Crystal record: BaSrAlGe (Amm2)

This crystal was built from BaSrSnGe (Amm2) by replacing Sn by Al.

r2SCAN: meta-GGA DFT (our DFT code), gave the structure
HSE06: hybrid DFT (our DFT code), relaxed for itself

Computing times, on virtual CPUs of a shared AMD EPYC server
Method | k-points | One run
r2SCAN (our DFT code) | 8×8×8 | 81 s on 1 CPU
MS-B86bl (VASP) | 8×8×8 | not given
r2SCAN+D3(BJ)-ATM+SOC (our DFT code) | 8×8×8 | 2 min on 1 CPU
HSE06 (our DFT code) | 7×7×7 | 58 s on 4 CPUs
HSE12s (our DFT code) | 7×7×7 | 58 s on 4 CPUs
One run is the wall time to compute the 4-atom cell from scratch, at fixed geometry with those k-points, plus any analysis of its bands, orbitals and charges, which differs between methods.

The plasma energy is the unscreened one, from the bands' slopes on the Fermi surface, which was sampled on a fine grid of its own, and not on the k-mesh. It is not the plasmon's energy, which is shifted by transitions between bands. Among metals that have been measured, Drude fits to optical data mostly come within 10% of such values for simple and noble metals. They are up to about 40% lower for transition metals and their compounds, and lower still for strongly correlated ones. The mean over directions is a root mean square. The product ρλ of resistivity and mean free path follows from the Fermi surface alone, which was sampled on a fine grid of its own, and not on the k-mesh. It assumes one mean free path λ for all electrons, and gives neither ρ nor λ by itself. The smaller it is, the less resistivity a thin film's or wire's surfaces add. As a guide to real films it is rough: among metals that have been measured, fits to resistivity against thickness match it for some, and are larger for most, at times tenfold. The mean over directions is a harmonic one. HSE06 tends to make a metal's bands too wide and its moments too large, so a GGA is often nearer to measurement.

The crystal is orthorhombic (Amm2). Its primitive cell in POSCAR format:
BaSrAlGe
1.0
4.3573 0 0
0 2.4509 6.2876
0 -2.4509 6.2876
Ge Sr Al Ba
1 1 1 1
Direct
0.5 0.4196 0.4196
0.5 0.7263 0.7263
0 0.3019 0.3019
0 0.0039 0.0039

Property | Method and value
Formation energy (eV/atom) | r2SCAN gives −0.511, HSE06 gives −0.461
Volume per atom (Å³) | r2SCAN gives 33.57, HSE06 gives 33.57
Drude plasma energy (mean over directions), in eV | r2SCAN gives 1.96
Resistivity times mean free path, ρλ (mean over directions), in 10⁻¹⁶ Ω m² | r2SCAN gives 44.1

It has no band gap in r2SCAN. It has none in HSE06 or HSE12s either. LDA in the program VASP disagrees on the volume per atom, giving 31.07 Å³.

At 0 K, r2SCAN finds no imaginary vibration in a supercell of 48 atoms.